Relaxed structures: MnAl

In MnAl, one Mn atom in 16 was replaced by Ge, W or Au. All runs used one cell of 32 atoms, in which the atoms and the lattice relaxed.

Ge substituting for Mn in MnAl (P4/mmm), 1 in 16, spin-polarized, relaxed in r2SCAN (VASP):
{"group": "I4/mmm", "cell": {"a": 7.653, "c": 14.895}, "sites": [["Al", "16n", 0, 0.2515, 0.376], ["Al", "16n", 0, 0.2532, 0.1311], ["Ge", "2a", 0, 0, 0], ["Mn", "2b", 0, 0, 0.5], ["Mn", "4c", 0, 0.5, 0], ["Mn", "4d", 0, 0.5, 0.25], ["Mn", "4e", 0, 0, 0.2569], ["Mn", "8f", 0.25, 0.25, 0.25], ["Mn", "8h", 0.2405, 0.2405, 0]]}

Ge substituting for Mn in MnAl (P4/mmm), 1 in 16, spin-polarized, relaxed in PBEsol (VASP):
{"group": "I4/mmm", "cell": {"a": 7.652, "c": 14.123}, "sites": [["Al", "16n", 0, 0.2513, 0.3773], ["Al", "16n", 0, 0.2539, 0.1321], ["Ge", "2a", 0, 0, 0], ["Mn", "2b", 0, 0, 0.5], ["Mn", "4c", 0, 0.5, 0], ["Mn", "4d", 0, 0.5, 0.25], ["Mn", "4e", 0, 0, 0.2575], ["Mn", "8f", 0.25, 0.25, 0.25], ["Mn", "8h", 0.2386, 0.2386, 0]]}

W substituting for Mn in MnAl (P4/mmm), 1 in 16, spin-polarized, relaxed in r2SCAN (VASP):
{"group": "I4/mmm", "cell": {"a": 7.689, "c": 14.806}, "sites": [["Al", "16n", 0, 0.2491, 0.3744], ["Al", "16n", 0, 0.2515, 0.1272], ["Mn", "2b", 0, 0, 0.5], ["Mn", "4c", 0, 0.5, 0], ["Mn", "4d", 0, 0.5, 0.25], ["Mn", "4e", 0, 0, 0.2484], ["Mn", "8f", 0.25, 0.25, 0.25], ["Mn", "8h", 0.2482, 0.2482, 0.5], ["W", "2a", 0, 0, 0]]}

W substituting for Mn in MnAl (P4/mmm), 1 in 16, spin-polarized, relaxed in PBEsol (VASP):
{"group": "I4/mmm", "cell": {"a": 7.7, "c": 14.001}, "sites": [["Al", "16n", 0, 0.2487, 0.3745], ["Al", "16n", 0, 0.2539, 0.1288], ["Mn", "2b", 0, 0, 0.5], ["Mn", "4c", 0, 0.5, 0], ["Mn", "4d", 0, 0.5, 0.25], ["Mn", "4e", 0, 0, 0.2488], ["Mn", "8f", 0.25, 0.25, 0.25], ["Mn", "8h", 0.2494, 0.2494, 0], ["W", "2a", 0, 0, 0]]}

Au substituting for Mn in MnAl (P4/mmm), 1 in 16, spin-polarized, relaxed in r2SCAN (VASP) (doubtful: two programs disagree under PBEsol):
{"group": "I4/mmm", "cell": {"a": 7.699, "c": 14.708}, "sites": [["Al", "16n", 0, 0.2501, 0.3746], ["Al", "16n", 0, 0.2539, 0.1281], ["Au", "2a", 0, 0, 0], ["Mn", "2b", 0, 0, 0.5], ["Mn", "4c", 0, 0.5, 0], ["Mn", "4d", 0, 0.5, 0.25], ["Mn", "4e", 0, 0, 0.253], ["Mn", "8f", 0.25, 0.25, 0.25], ["Mn", "8h", 0.2472, 0.2472, 0.5]]}

Au substituting for Mn in MnAl (P4/mmm), 1 in 16, spin-polarized, relaxed in PBEsol (VASP) (doubtful: two programs disagree under PBEsol):
{"group": "I4/mmm", "cell": {"a": 7.751, "c": 13.756}, "sites": [["Al", "16n", 0, 0.25, 0.3747], ["Al", "16n", 0, 0.2556, 0.1281], ["Au", "2a", 0, 0, 0], ["Mn", "2b", 0, 0, 0.5], ["Mn", "4c", 0, 0.5, 0], ["Mn", "4d", 0, 0.5, 0.25], ["Mn", "4e", 0, 0, 0.2514], ["Mn", "8f", 0.25, 0.25, 0.25], ["Mn", "8h", 0.2471, 0.2471, 0.5]]}
